Relaxed structures: Pd5HgP

In Pd5HgP, one Hg atom in 4 was replaced by Zn or Au. All runs used one cell of 28 atoms, in which the atoms and the lattice relaxed.

Pd5HgP (P4/mmm), relaxed in vdW-DF3-opt1 (Quantum ESPRESSO):
{"group": "P4/mmm", "cell": {"a": 3.942, "c": 7.005}, "sites": [["Hg", "1c", 0.5, 0.5, 0], ["P", "1b", 0, 0, 0.5], ["Pd", "1a", 0, 0, 0], ["Pd", "4i", 0, 0.5, 0.3015]]}

Zn substituting for Hg in Pd5HgP (P4/mmm), 1 in 4, relaxed in r2SCAN (our DFT code):
{"group": "I4/mmm", "cell": {"a": 7.862, "c": 13.982}, "sites": [["Hg", "2a", 0, 0, 0], ["Hg", "4c", 0, 0.5, 0], ["P", "8f", 0.25, 0.25, 0.25], ["Pd", "8h", 0.2415, 0.2415, 0.5], ["Pd", "16n", 0, 0.2466, 0.3499], ["Pd", "16n", 0, 0.251, 0.1506], ["Zn", "2b", 0, 0, 0.5]]}

Zn substituting for Hg in Pd5HgP (P4/mmm), 1 in 4, relaxed in PBEsol (our DFT code):
{"group": "I4/mmm", "cell": {"a": 7.81, "c": 13.829}, "sites": [["Hg", "2a", 0, 0, 0], ["Hg", "4c", 0, 0.5, 0], ["P", "8f", 0.25, 0.25, 0.25], ["Pd", "8h", 0.2425, 0.2425, 0.5], ["Pd", "16n", 0, 0.2468, 0.3503], ["Pd", "16n", 0, 0.2509, 0.1503], ["Zn", "2b", 0, 0, 0.5]]}

Zn substituting for Hg in Pd5HgP (P4/mmm), 1 in 4, relaxed in vdW-DF3-opt1 (Quantum ESPRESSO):
{"group": "I4/mmm", "cell": {"a": 7.853, "c": 13.924}, "sites": [["Hg", "2a", 0, 0, 0], ["Hg", "4c", 0, 0.5, 0], ["P", "8f", 0.25, 0.25, 0.25], ["Pd", "8h", 0.2421, 0.2421, 0.5], ["Pd", "16n", 0, 0.2466, 0.3505], ["Pd", "16n", 0, 0.2509, 0.15], ["Zn", "2b", 0, 0, 0.5]]}

Au substituting for Hg in Pd5HgP (P4/mmm), 1 in 4, relaxed in r2SCAN (our DFT code):
{"group": "I4/mmm", "cell": {"a": 7.885, "c": 14.027}, "sites": [["Au", "2b", 0, 0, 0.5], ["Hg", "2a", 0, 0, 0], ["Hg", "4c", 0, 0.5, 0], ["P", "8f", 0.25, 0.25, 0.25], ["Pd", "8h", 0.2493, 0.2493, 0.5], ["Pd", "16n", 0, 0.2473, 0.3492], ["Pd", "16n", 0, 0.2511, 0.1514]]}

Au substituting for Hg in Pd5HgP (P4/mmm), 1 in 4, relaxed in PBEsol (our DFT code):
{"group": "I4/mmm", "cell": {"a": 7.83, "c": 13.871}, "sites": [["Au", "2b", 0, 0, 0.5], ["Hg", "2a", 0, 0, 0], ["Hg", "4c", 0, 0.5, 0], ["P", "8f", 0.25, 0.25, 0.25], ["Pd", "8h", 0.249, 0.249, 0.5], ["Pd", "16n", 0, 0.2472, 0.3498], ["Pd", "16n", 0, 0.2511, 0.151]]}

Au substituting for Hg in Pd5HgP (P4/mmm), 1 in 4, relaxed in vdW-DF3-opt1 (Quantum ESPRESSO):
{"group": "I4/mmm", "cell": {"a": 7.875, "c": 13.965}, "sites": [["Au", "2b", 0, 0, 0.5], ["Hg", "2a", 0, 0, 0], ["Hg", "4c", 0, 0.5, 0], ["P", "8f", 0.25, 0.25, 0.25], ["Pd", "8h", 0.249, 0.249, 0.5], ["Pd", "16n", 0, 0.2473, 0.35], ["Pd", "16n", 0, 0.2511, 0.1507]]}
